Computed properties of SnMoS3Se (P3m1)

The starting structure is that of SnS2 (P6_3mc), with 1/4 of the S replaced by Se and 1/2 of the Sn replaced by Mo in one ordered arrangement.

Structure relaxed by rVV10 in our DFT code. Relaxed separately: r2SCAN+rVV10 (our DFT code).

Computing times, on virtual CPUs of a shared Intel Xeon (Granite Rapids) server
Method | k-points | One run
rVV10 (our DFT code) | 8×8×2 | 34 s on 1 CPU
r2SCAN+rVV10 (our DFT code) | 8×8×2 | 29 s on 1 CPU
B3LYP (VASP) | 5×5×1 | not given
One run is the wall time to compute the 6-atom cell from scratch, at fixed geometry with those k-points, plus any analysis of its bands, orbitals and charges, which differs between methods.

A machine-learned potential finds that this structure, once disturbed, distorts and gains at least 75 meV per atom. The formation energy's elemental references include the S8 molecule. The geometry comes from the rVV10 functional, which tends to make lattice constants too large, by up to about 3%.

Formation energy (eV/atom): rVV10 gives −0.419
Volume per atom (Å³): rVV10 gives 22.00, r2SCAN+rVV10 gives 21.36
Highest TO phonon at Γ (cm⁻¹): rVV10 gives 333

It has no band gap in rVV10.

At 0 K, rVV10 finds it unstable, with imaginary vibration at the zone centre (down to 78i cm⁻¹).

The crystal is trigonal (P3m1). Its primitive cell in POSCAR format:
SnMoS3Se
1.0
3.5817 0 0
-1.7908 3.1018 0
0 0 11.8806
S Se Mo Sn
3 1 1 1
Direct
0.6667 0.3333 0.7607
0.3333 0.6667 0.2428
0 0 0.0054
0 0 0.4863
0.6667 0.3333 0.1241
0.3333 0.6667 0.6306

Sn has 3 S at 2.58 and 3 Se at 2.69 Å; Mo has 6 S at 2.50 Å.